Relaxed structures: ZnCd4SSe4

In ZnCd4SSe4, every Cd atom was replaced by Hg or Pb. Each began in the structure of ZnCd4SSe4, and the atoms and the lattice relaxed within its symmetry.

ZnCd4SSe4 (Imm2), relaxed in HISS (our DFT code):
{"group": "Imm2", "cell": {"a": 4.193, "b": 4.213, "c": 30.016}, "sites": [["Cd", "2b", 0, 0.5, 0.0038], ["Cd", "2b", 0, 0.5, 0.3984], ["Cd", "2b", 0, 0.5, 0.6091], ["Cd", "2b", 0, 0.5, 0.7929], ["S", "2a", 0, 0, 0.6569], ["Se", "2a", 0, 0, 0.0563], ["Se", "2a", 0, 0, 0.24], ["Se", "2a", 0, 0, 0.4509], ["Se", "2a", 0, 0, 0.8454], ["Zn", "2b", 0, 0.5, 0.1963]]}

ZnCd4SSe4 (Imm2), relaxed in LDA (SIESTA):
{"group": "Imm2", "cell": {"a": 4.149, "b": 4.174, "c": 29.592}, "sites": [["Cd", "2b", 0, 0.5, 0.004], ["Cd", "2b", 0, 0.5, 0.3984], ["Cd", "2b", 0, 0.5, 0.6095], ["Cd", "2b", 0, 0.5, 0.7929], ["S", "2a", 0, 0, 0.6568], ["Se", "2a", 0, 0, 0.0564], ["Se", "2a", 0, 0, 0.2398], ["Se", "2a", 0, 0, 0.4509], ["Se", "2a", 0, 0, 0.8454], ["Zn", "2b", 0, 0.5, 0.1958]]}

ZnHg4SSe4 (Imm2), relaxed in PBEsol (our DFT code):
{"group": "Imm2", "cell": {"a": 4.193, "b": 4.221, "c": 30.162}, "sites": [["Hg", "2a", 0, 0, 0.0042], ["Hg", "2a", 0, 0, 0.3981], ["Hg", "2a", 0, 0, 0.6103], ["Hg", "2a", 0, 0, 0.792], ["S", "2b", 0, 0.5, 0.6582], ["Se", "2b", 0, 0.5, 0.0569], ["Se", "2b", 0, 0.5, 0.2386], ["Se", "2b", 0, 0.5, 0.4508], ["Se", "2b", 0, 0.5, 0.8448], ["Zn", "2a", 0, 0, 0.1961]]}

ZnHg4SSe4 (Imm2), relaxed in HISS (our DFT code):
{"group": "Imm2", "cell": {"a": 4.207, "b": 4.223, "c": 30.131}, "sites": [["Hg", "2b", 0, 0.5, 0.0039], ["Hg", "2b", 0, 0.5, 0.3982], ["Hg", "2b", 0, 0.5, 0.6096], ["Hg", "2b", 0, 0.5, 0.7925], ["S", "2a", 0, 0, 0.6575], ["Se", "2a", 0, 0, 0.0565], ["Se", "2a", 0, 0, 0.2395], ["Se", "2a", 0, 0, 0.4509], ["Se", "2a", 0, 0, 0.8452], ["Zn", "2b", 0, 0.5, 0.1963]]}

ZnHg4SSe4 (Imm2), relaxed in LDA (SIESTA):
{"group": "Imm2", "cell": {"a": 4.158, "b": 4.201, "c": 30.084}, "sites": [["Hg", "2b", 0, 0.5, 0.0046], ["Hg", "2b", 0, 0.5, 0.3982], ["Hg", "2b", 0, 0.5, 0.6111], ["Hg", "2b", 0, 0.5, 0.7917], ["S", "2a", 0, 0, 0.658], ["Se", "2a", 0, 0, 0.0572], ["Se", "2a", 0, 0, 0.2383], ["Se", "2a", 0, 0, 0.4508], ["Se", "2a", 0, 0, 0.8445], ["Zn", "2b", 0, 0.5, 0.1957]]}

ZnPb4SSe4 (Imm2), unstable to distortion according to a learned potential, relaxed in PBEsol (our DFT code):
{"group": "Imm2", "cell": {"a": 4.097, "b": 5.984, "c": 21.047}, "sites": [["Pb", "2b", 0, 0.5, 0.0348], ["Pb", "2b", 0, 0.5, 0.4169], ["Pb", "2b", 0, 0.5, 0.6274], ["Pb", "2b", 0, 0.5, 0.8241], ["S", "2a", 0, 0, 0.6448], ["Se", "2a", 0, 0, 0.0202], ["Se", "2a", 0, 0, 0.2252], ["Se", "2a", 0, 0, 0.4327], ["Se", "2a", 0, 0, 0.8051], ["Zn", "2b", 0, 0.5, 0.219]]}

ZnPb4SSe4 (Imm2), unstable to distortion according to a learned potential, relaxed in HISS (our DFT code):
{"group": "Imm2", "cell": {"a": 4.129, "b": 6.032, "c": 21.933}, "sites": [["Pb", "2a", 0, 0, 0.0233], ["Pb", "2a", 0, 0, 0.415], ["Pb", "2a", 0, 0, 0.6255], ["Pb", "2a", 0, 0, 0.8174], ["S", "2b", 0, 0.5, 0.6521], ["Se", "2b", 0, 0.5, 0.0293], ["Se", "2b", 0, 0.5, 0.2276], ["Se", "2b", 0, 0.5, 0.4337], ["Se", "2b", 0, 0.5, 0.8203], ["Zn", "2a", 0, 0, 0.2057]]}

ZnPb4SSe4 (Imm2), unstable to distortion according to a learned potential, relaxed in LDA (SIESTA):
{"group": "Imm2", "cell": {"a": 4.092, "b": 5.951, "c": 20.97}, "sites": [["Pb", "2a", 0, 0, 0.036], ["Pb", "2a", 0, 0, 0.4163], ["Pb", "2a", 0, 0, 0.627], ["Pb", "2a", 0, 0, 0.8251], ["S", "2b", 0, 0.5, 0.6443], ["Se", "2b", 0, 0.5, 0.02], ["Se", "2b", 0, 0.5, 0.2254], ["Se", "2b", 0, 0.5, 0.4329], ["Se", "2b", 0, 0.5, 0.8042], ["Zn", "2a", 0, 0, 0.2188]]}

ZnHg4SSe4 (Imm2), held on the lattice of ZnCd4SSe4, relaxed in r2SCAN (our DFT code):
{"group": "Imm2", "cell": {"a": 4.206, "b": 4.229, "c": 30.126}, "sites": [["Hg", "2b", 0, 0.5, 0.0043], ["Hg", "2b", 0, 0.5, 0.398], ["Hg", "2b", 0, 0.5, 0.6104], ["Hg", "2b", 0, 0.5, 0.7918], ["S", "2a", 0, 0, 0.6585], ["Se", "2a", 0, 0, 0.057], ["Se", "2a", 0, 0, 0.2383], ["Se", "2a", 0, 0, 0.4509], ["Se", "2a", 0, 0, 0.8446], ["Zn", "2b", 0, 0.5, 0.1961]]}

ZnHg4SSe4 (Imm2), held on the lattice of ZnCd4SSe4, relaxed in PBEsol (our DFT code):
{"group": "Imm2", "cell": {"a": 4.175, "b": 4.197, "c": 29.854}, "sites": [["Hg", "2b", 0, 0.5, 0.0043], ["Hg", "2b", 0, 0.5, 0.398], ["Hg", "2b", 0, 0.5, 0.6104], ["Hg", "2b", 0, 0.5, 0.7919], ["S", "2a", 0, 0, 0.6583], ["Se", "2a", 0, 0, 0.057], ["Se", "2a", 0, 0, 0.2385], ["Se", "2a", 0, 0, 0.4509], ["Se", "2a", 0, 0, 0.8447], ["Zn", "2b", 0, 0.5, 0.196]]}

ZnHg4SSe4 (Imm2), held on the lattice of ZnCd4SSe4, relaxed in HISS (our DFT code):
{"group": "Imm2", "cell": {"a": 4.193, "b": 4.213, "c": 30.016}, "sites": [["Hg", "2b", 0, 0.5, 0.004], ["Hg", "2b", 0, 0.5, 0.3982], ["Hg", "2b", 0, 0.5, 0.6096], ["Hg", "2b", 0, 0.5, 0.7925], ["S", "2a", 0, 0, 0.6576], ["Se", "2a", 0, 0, 0.0566], ["Se", "2a", 0, 0, 0.2394], ["Se", "2a", 0, 0, 0.4509], ["Se", "2a", 0, 0, 0.8451], ["Zn", "2b", 0, 0.5, 0.1963]]}

ZnHg4SSe4 (Imm2), held on the lattice of ZnCd4SSe4, relaxed in LDA (SIESTA):
{"group": "Imm2", "cell": {"a": 4.149, "b": 4.174, "c": 29.592}, "sites": [["Hg", "2a", 0, 0, 0.0046], ["Hg", "2a", 0, 0, 0.398], ["Hg", "2a", 0, 0, 0.6113], ["Hg", "2a", 0, 0, 0.7914], ["S", "2b", 0, 0.5, 0.6583], ["Se", "2b", 0, 0.5, 0.0575], ["Se", "2b", 0, 0.5, 0.2381], ["Se", "2b", 0, 0.5, 0.451], ["Se", "2b", 0, 0.5, 0.8444], ["Zn", "2a", 0, 0, 0.1955]]}
